Relaxed structures: TaNbSe5

Hydrostatic pressure was applied to TaNbSe5. The atoms and the lattice relaxed at each pressure.

TaNbSe5 (I4mm), at 2 GPa, relaxed in PBEsol (VASP):
{"group": "I4mm", "cell": {"a": 6.762, "c": 11.361}, "sites": [["Nb", "2a", 0, 0, 0.2077], ["Se", "2a", 0, 0, 0.0006], ["Se", "8c", 0.2493, 0.2493, 0.7493], ["Ta", "2a", 0, 0, 0.7946]]}

TaNbSe5 (I4mm), at 4 GPa, relaxed in PBEsol (VASP):
{"group": "I4mm", "cell": {"a": 6.808, "c": 10.483}, "sites": [["Nb", "2a", 0, 0, 0.2214], ["Se", "2a", 0, 0, 0.0008], ["Se", "8c", 0.2495, 0.2495, 0.7492], ["Ta", "2a", 0, 0, 0.7808]]}

TaNbSe5 (I4mm), at 6 GPa, relaxed in PBEsol (VASP):
{"group": "I4mm", "cell": {"a": 6.837, "c": 7.665}, "sites": [["Nb", "2a", 0, 0, 0.3086], ["Se", "2a", 0, 0, 0.9987], ["Se", "8c", 0.2494, 0.2494, 0.7511], ["Ta", "2a", 0, 0, 0.6881]]}

TaNbSe5 (I4mm), at 8 GPa, relaxed in PBEsol (VASP):
{"group": "I4mm", "cell": {"a": 6.703, "c": 7.596}, "sites": [["Nb", "2a", 0, 0, 0.3282], ["Se", "2a", 0, 0, 0.9989], ["Se", "8c", 0.2496, 0.2496, 0.7506], ["Ta", "2a", 0, 0, 0.6704]]}
